Relaxed structures: Ca2Bi

In Ca2Bi, every Bi atom was replaced by As or Sb. Each began in the structure of Ca2Bi, and the atoms and the lattice relaxed within its symmetry.

Ca2As (I4/mmm), relaxed in PBE (VASP):
{"group": "I4/mmm", "cell": {"a": 4.578, "c": 15.864}, "sites": [["As", "4e", 0, 0, 0.1343], ["Ca", "4c", 0, 0.5, 0], ["Ca", "4e", 0, 0, 0.3208]]}

Ca2Sb (I4/mmm), relaxed in PBE (VASP):
{"group": "I4/mmm", "cell": {"a": 4.784, "c": 16.759}, "sites": [["Ca", "4c", 0, 0.5, 0], ["Ca", "4e", 0, 0, 0.3248], ["Sb", "4e", 0, 0, 0.1356]]}

Ca2Sb (I4/mmm), held on the lattice of Ca2Bi, relaxed in PBE (VASP):
{"group": "I4/mmm", "cell": {"a": 4.868, "c": 17.031}, "sites": [["Ca", "4c", 0, 0.5, 0], ["Ca", "4e", 0, 0, 0.3246], ["Sb", "4e", 0, 0, 0.1351]]}
